Relaxed structures: CdZn7S6Te2

The amount of I in CdZn7S6Te2 was varied, by putting it in place of one Te atom (site 1 of 2) in cells of 48 and 32 atoms. In each cell the atoms and the lattice relaxed.

CdZn7S6Te2 (P3m1), relaxed in r2SCAN:
{"group": "P3m1", "cell": {"a": 3.981, "c": 26.133}, "sites": [["Cd", "1a", 0, 0, 0.6229], ["S", "1a", 0, 0, 0.3537], ["S", "1a", 0, 0, 0.7201], ["S", "1b", "1/3", "2/3", 0.4697], ["S", "1b", "1/3", "2/3", 0.8368], ["S", "1c", "2/3", "1/3", 0.095], ["S", "1c", "2/3", "1/3", 0.5852], ["Te", "1a", 0, 0, 0.9642], ["Te", "1b", "1/3", "2/3", 0.2225], ["Zn", "1a", 0, 0, 0.265], ["Zn", "1a", 0, 0, 0.8634], ["Zn", "1b", "1/3", "2/3", 0.1217], ["Zn", "1b", "1/3", "2/3", 0.3803], ["Zn", "1b", "1/3", "2/3", 0.7472], ["Zn", "1c", "2/3", "1/3", 0.0065], ["Zn", "1c", "2/3", "1/3", 0.4961]]}

I substituting for Te (site 1 of 2) in CdZn7S6Te2 (P3m1), 16.7% I, relaxed in r2SCAN:
{"group": "P31m", "cell": {"a": 6.922, "c": 26.284}, "sites": [["Cd", "1a", 0, 0, 0.6224], ["Cd", "2b", "1/3", "2/3", 0.6215], ["I", "1a", 0, 0, 0.9645], ["S", "1a", 0, 0, 0.3545], ["S", "1a", 0, 0, 0.7202], ["S", "2b", "1/3", "2/3", 0.3545], ["S", "2b", "1/3", "2/3", 0.7191], ["S", "3c", 0, 0.3318, 0.0971], ["S", "3c", 0, 0.3327, 0.5848], ["S", "3c", 0, 0.6643, 0.8358], ["S", "3c", 0, 0.6665, 0.4699], ["Te", "2b", "1/3", "2/3", 0.9636], ["Te", "3c", 0, 0.6666, 0.2243], ["Zn", "1a", 0, 0, 0.2666], ["Zn", "1a", 0, 0, 0.8473], ["Zn", "2b", "1/3", "2/3", 0.2667], ["Zn", "2b", "1/3", "2/3", 0.8595], ["Zn", "3c", 0, 0.3331, 0.496], ["Zn", "3c", 0, 0.3525, 0.0107], ["Zn", "3c", 0, 0.664, 0.7446], ["Zn", "3c", 0, 0.6653, 0.1244], ["Zn", "3c", 0, 0.6667, 0.3812]]}

I substituting for Te (site 1 of 2) in CdZn7S6Te2 (P3m1), 16.7% I, relaxed in PBEsol:
{"group": "P31m", "cell": {"a": 6.868, "c": 26.092}, "sites": [["Cd", "1a", 0, 0, 0.6225], ["Cd", "2b", "1/3", "2/3", 0.6218], ["I", "1a", 0, 0, 0.9634], ["S", "1a", 0, 0, 0.3547], ["S", "1a", 0, 0, 0.72], ["S", "2b", "1/3", "2/3", 0.3548], ["S", "2b", "1/3", "2/3", 0.719], ["S", "3c", 0, 0.3315, 0.0971], ["S", "3c", 0, 0.3328, 0.5851], ["S", "3c", 0, 0.6642, 0.8357], ["S", "3c", 0, 0.6666, 0.4702], ["Te", "2b", "1/3", "2/3", 0.963], ["Te", "3c", 0, 0.6665, 0.224], ["Zn", "1a", 0, 0, 0.2667], ["Zn", "1a", 0, 0, 0.8486], ["Zn", "2b", "1/3", "2/3", 0.2668], ["Zn", "2b", "1/3", "2/3", 0.8593], ["Zn", "3c", 0, 0.3331, 0.4962], ["Zn", "3c", 0, 0.3509, 0.0104], ["Zn", "3c", 0, 0.6645, 0.7444], ["Zn", "3c", 0, 0.6651, 0.124], ["Zn", "3c", 0, 0.6667, 0.3812]]}

I substituting for Te (site 1 of 2) in CdZn7S6Te2 (P3m1), 25% I, spin-polarized, relaxed in r2SCAN:
32
Lattice="1.9838 -3.4361 0 1.9838 3.4361 0 0 0 53.2814" pbc="T T T"
Zn 1.984 -1.145 0.17
S 1.984 -1.145 2.485
Zn 1.984 1.145 3.184
Te 1.984 1.145 5.822
Zn 0 0 6.939
S 0 0 9.259
Zn 1.984 1.145 9.954
S 1.984 1.145 12.295
Zn 1.984 -1.145 12.986
S 1.984 -1.145 15.319
Cd 0 0 16.311
S 0 0 18.857
Zn 1.984 1.145 19.562
S 1.984 1.145 21.915
Zn 0 0 22.569
I 0 0 25.259
Zn 1.984 -1.145 27.156
S 1.984 -1.145 29.581
Zn 1.984 1.145 30.285
Te 1.984 1.145 32.915
Zn 0 0 34.033
S 0 0 36.352
Zn 1.984 1.145 37.05
S 1.984 1.145 39.389
Zn 1.984 -1.145 40.082
S 1.984 -1.145 42.412
Cd 0 0 43.407
S 0 0 45.948
Zn 1.984 1.145 46.659
S 1.984 1.145 49.002
Zn 0 0 49.703
Te 0 0 52.339

I substituting for Te (site 1 of 2) in CdZn7S6Te2 (P3m1), 25% I, spin-polarized, relaxed in PBEsol (doubtful):
32
Lattice="1.9713 -3.4144 0 1.9713 3.4144 0 0 0 52.7641" pbc="T T T"
Zn 1.971 -1.138 0.172
S 1.971 -1.138 2.472
Zn 1.971 1.138 3.157
Te 1.971 1.138 5.778
Zn 0 0 6.895
S 0 0 9.201
Zn 1.971 1.138 9.883
S 1.971 1.138 12.215
Zn 1.971 -1.138 12.891
S 1.971 -1.138 15.217
Cd 0 0 16.189
S 0 0 18.723
Zn 1.971 1.138 19.403
S 1.971 1.138 21.77
Zn 0 0 22.36
I 0 0 25.123
Zn 1.971 -1.138 26.857
S 1.971 -1.138 29.206
Zn 1.971 1.138 29.928
Te 1.971 1.138 32.53
Zn 0 0 33.661
S 0 0 35.958
Zn 1.971 1.138 36.658
S 1.971 1.138 38.977
Zn 1.971 -1.138 39.67
S 1.971 -1.138 41.981
Cd 0 0 42.969
S 0 0 45.482
Zn 1.971 1.138 46.184
S 1.971 1.138 48.515
Zn 0 0 49.206
Te 0 0 51.823
